RbInClBr (P4mm)

RbInClBr was derived from TlInClBr (P4mm; itself made from TlBr by substitution) by replacing Tl by Rb.

PBEsol: plane-wave DFT (VASP), gave the structure
G0W0@PBE: many-body GW (ABINIT), at the PBEsol geometry
MACE-MPA-0: machine-learned potential, relaxed for itself
r2SCAN: meta-GGA DFT (VASP), at the PBEsol geometry

Computing times, on virtual CPUs of a shared server
Method | k-points | One run
PBEsol (VASP) | 7×7×4 | not given
r2SCAN (VASP) | 7×7×4 | not given
HSE06@PBE (GPAW) | 4×4×2 | 65 s on 2 CPUs
G0W0@PBE (ABINIT) | 3×3×2 | not given
MACE-MPA-0 | n/a | under 1 s on 1 CPU
One run is the wall time to compute the 4-atom cell from scratch, at fixed geometry with those k-points, plus any analysis of its bands, orbitals and charges, which differs between methods.

A machine-learned potential finds that this structure, once disturbed, distorts and gains at least 19 meV per atom. The G0W0@PBE k-mesh misses a band edge, which was reached by a step of 0.63 eV along the PBEsol bands. The formation energy's elemental references include the Br2 molecule. In PBEsol, the valence edge lies off the points of symmetry and was only roughly located, which at times puts the hole mass 10% or more off.

The crystal is tetragonal (P4mm). Its primitive cell in POSCAR format:
RbInClBr
1.0
3.8926 0 0
0 3.8926 0
0 0 7.8246
Cl Br In Rb
1 1 1 1
Direct
0.5 0.5 0.7508
0.5 0.5 0.262
0 0 0.5034
0 0 0.9838

At 0 K, PBEsol finds it unstable, with imaginary vibration at the zone centre (down to 31i cm⁻¹).

Property | Method and value
Band gap (eV) | PBEsol gives 2.42, G0W0@PBE gives 4.08, r2SCAN gives 2.98
Formation energy (eV/atom) | PBEsol gives −1.292, MACE-MPA-0 gives −1.355
Volume per atom (Å³) | PBEsol gives 29.64, MACE-MPA-0 gives 32.96
Harmonic-mean electron mass (m_e) | PBEsol gives 0.319, r2SCAN gives 0.351
Harmonic-mean hole mass (m_e) | PBEsol gives 1.14, r2SCAN gives 1.21
Highest TO phonon at Γ (cm⁻¹) | PBEsol gives 133, MACE-MPA-0 gives 112

In PBEsol the gap is indirect; the valence edge is mainly Br p, In s and Cl p.